Orthorhombic Fe4Zn3GaAl4 from first principles

This crystal was derived from FeGaAl (I4mm) by replacing 75% of the Ga by Zn in an ordered pattern.

Method
PBEsol: plane-wave DFT (our DFT code), gave the structure
HSE06: hybrid DFT (our DFT code), at the PBEsol geometry
r2SCAN: meta-GGA DFT (VASP), relaxed for itself

Computing times, on virtual CPUs of a shared AMD EPYC server
Method | k-points | One run
PBEsol (our DFT code) | 8×8×8 | 2.2 min on 1 CPU
r2SCAN (VASP) | 8×8×8 | not given
HSE06 (our DFT code) | 8×8×8 | 2 min on 12 CPUs
One run is the wall time to compute the 12-atom cell from scratch, at fixed geometry with those k-points, plus any analysis of its bands, orbitals and charges, which differs between methods.

The properties listed below are for a state with no moment on Fe. HSE06 tends to make a metal's bands too wide and its moments too large, so a GGA is often nearer to measurement. The density of states is a broadened average over interpolated bands, and can be 20% or more from the value at the Fermi level itself. A review of the runs doubts the density of states from PBEsol (our DFT code), as the average over energy may be far from the value at the Fermi level itself, and can even change the other way.

Structure
Orthorhombic, Imm2 (No. 44), with a = 4.139 Å, b = 8.274 Å, c = 8.714 Å
Al 2b (1/2, 0, 0.343), 4d (0, 0.260, 0.354), 2a (0, 0, 0.859)
Fe 4d (0, 0.248, 0.997), 2a (0, 0, 0.478), 2b (1/2, 0, 0.017)
Zn 4d (0, 0.236, 0.658), 2b (0, 1/2, 0.147)
Ga 2a (0, 0, 0.159)

Properties
Property | Method and value
Formation energy (eV/atom) | PBEsol gives −0.142, r2SCAN gives 0.026
Volume per atom (Å³) | PBEsol gives 12.43, r2SCAN gives 12.47
Density of states within 0.4 eV of E_F (states/eV per atom) | PBEsol gives 0.80, HSE06 gives 0.35, r2SCAN gives 0.77

It has no band gap in PBEsol, and the states at the Fermi level are mainly Fe d. It has none in HSE06 either.